Relaxed structures: UCd2O5

One point defect at a time was put into UCd2O5: O vacancy (site 3 of 3); U vacancy; U interstitial. The perfect cell has 32 atoms. In each cell the atoms and the lattice relaxed.

UCd2O5 (C2/c), relaxed in PBEsol:
{"group": "C2/c", "cell": {"a": 11.592, "b": 5.376, "c": 7.972, "beta": 111.35}, "sites": [["Cd", "8f", 0.1456, 0.4867, 0.2641], ["O", "4e", 0, 0.1914, 0.25], ["O", "8f", 0.0862, 0.3035, 0.9622], ["O", "8f", 0.1681, 0.158, 0.6397], ["U", "4a", 0, 0, 0]]}

A neutral O vacancy (site 3 of 3) in UCd2O5 (C2/c), 32-atom cell, relaxed in PBEsol:
31
Lattice="5.6737 -2.5284 -0.0093 3.0064 2.63 7.4787 -2.8667 -5.3858 7.5769" pbc="T T T"
O 5.015 -3.566 1.822
Cd 0.974 -2.507 2.392
O 2.817 -1.454 2.744
O 5.569 -1.027 3.561
U 4.293 -2.506 3.693
O 3.017 -4.024 3.774
O 0.087 -1.074 4.69
Cd 1.913 -0.157 5.369
O 3.618 -1.644 5.652
Cd 5.271 -0.078 5.754
Cd -0.379 -2.857 5.924
O 1.523 -3.723 6.436
O 7.122 -0.862 6.504
O 4.261 1.206 7.271
O 4.184 -4.173 7.372
U 8.665 0.087 7.48
U 2.913 -2.677 7.555
O 1.65 -1.168 7.696
O 1.807 -6.381 8.08
O 4.349 -1.619 8.582
Cd 0.176 -4.985 8.971
Cd 6.233 -2.52 9.15
O 2.166 -3.679 9.409
Cd 3.936 -5.436 9.45
O 5.566 -4.244 10.432
O 2.638 -1.129 11.087
U 1.497 -2.728 11.31
O 0.381 -4.263 11.723
O 3.018 -3.595 12.355
Cd 4.97 -2.794 12.542
O 0.851 -1.693 13.292

A neutral U interstitial in UCd2O5 (C2/c), 32-atom cell, spin-polarized, relaxed in PBEsol:
33
Lattice="5.7677 -2.7889 -0.107 2.8676 2.7566 7.4358 -2.9417 -5.7028 7.6346" pbc="T T T"
O 4.948 -3.739 1.787
O 2.651 -1.99 2.663
O 5.309 -0.901 3.261
U 4.217 -2.761 3.691
O 3.236 -4.645 4.1
O 5.907 -3.401 4.65
Cd -0.59 -2.652 5.268
O 3.455 -1.847 5.641
Cd 1.986 -5.503 5.812
Cd 2.008 -0.18 5.777
O 7.005 -0.864 6.085
O 0.992 -3.584 6.532
Cd 5.059 -0.652 6.744
O 3.863 -4.562 6.939
O 3.726 0.944 7.145
U 2.752 -2.86 7.536
U 2.854 -8.44 7.597
O 1.746 -6.767 7.743
O 1.565 -1.177 7.946
Cd -0.469 -2.904 8.237
O 4.441 -1.904 8.479
O -1.164 -4.922 8.561
Cd 0.647 -5.802 9.442
O 2.018 -3.829 9.369
Cd 3.587 0.063 9.438
Cd 6.203 -2.789 9.475
O 5.464 -4.862 10.152
O 2.499 -1.162 10.914
U 1.561 -2.977 11.269
O -0.018 -4.494 11.495
U 4.166 -5.79 11.656
O 3.259 -3.954 12.249
O 0.343 -2.205 12.951
